Rb2La2SSe3 (P3m1)

This crystal was modelled from Cs2La2SSe3 (P3m1) by replacing Cs by Rb.

Method
We optimised the atoms and lattice with plane-wave r2SCAN in our DFT code, keeping the symmetry. We then ran G0W0@r2SCAN (VASP) on the result. For comparison we relaxed it with PBEsol (our DFT code).

Computing times, on virtual CPUs of a shared AMD EPYC server
Method | k-points | One run
r2SCAN (our DFT code) | 6×6×2 | 48 s on 1 CPU
PBEsol (our DFT code) | 6×6×2 | 17 s on 1 CPU
DD-r2SCANH (our DFT code) | 4×4×1 | 83 s on 1 CPU
HSE06 (VASP) | 4×4×1 | not given
G0W0@r2SCAN (VASP) | 5×5×1 | not given
evGW0@r2SCAN (VASP) | 4×4×1 | not given
G0W0+BSE (VASP) | 7×7×2 | not given
One run is the wall time to compute the 8-atom cell from scratch, at fixed geometry with those k-points, plus any analysis of its bands, orbitals and charges, which differs between methods. One run of DD-r2SCANH (our DFT code) leaves out the run for its permittivity. Semilocal runs correct the energies, forces and stresses of HSE06 (VASP) for a coarse k-mesh, and a single run's time leaves them out. The time of a method with +BSE in its name includes its semilocal bands and screening, but not the run whose gap it borrows.

The G0W0@r2SCAN gap is rough, as its basis and k-mesh aren't fully converged. The formation energy's elemental references include the S8 molecule.

Structure
{"space_group": "P3m1 (No. 156)", "abc_angstrom": [4.417, 4.417, 15.823], "angles": [90, 90, 120], "sites": [["S", "1b", 0.3333, 0.6667, 0.1453], ["Se", "1a", 0, 0, 0.3421], ["Se", "1a", 0, 0, 0.6427], ["Se", "1b", 0.3333, 0.6667, 0.8495], ["Rb", "1a", 0, 0, 0.9994], ["Rb", "1b", 0.3333, 0.6667, 0.4917], ["La", "1c", 0.6667, 0.3333, 0.238], ["La", "1c", 0.6667, 0.3333, 0.7458]]}

Properties
Property | Method and value
Band gap (eV) | r2SCAN gives 2.69, G0W0@r2SCAN gives 3.57, PBEsol gives 2.22
Formation energy (eV/atom) | r2SCAN gives −2.118, PBEsol gives −1.814
Volume per atom (Å³) | r2SCAN gives 33.42, PBEsol gives 32.12
Mean static permittivity | r2SCAN gives 11.7, PBEsol gives 12.5

In r2SCAN the gap is indirect; the valence edge is mainly Se p; the conduction edge is mainly La d. The self-consistent evGW0@r2SCAN in the program VASP gives a band gap of 3.70 eV. PBEsol+D3 in the program GPAW has no result, as it didn't converge within the allowed steps. MS2 in the program GPAW has no result, as it didn't converge within the allowed steps.

Stability
At 0 K, r2SCAN finds no imaginary vibration at the zone centre.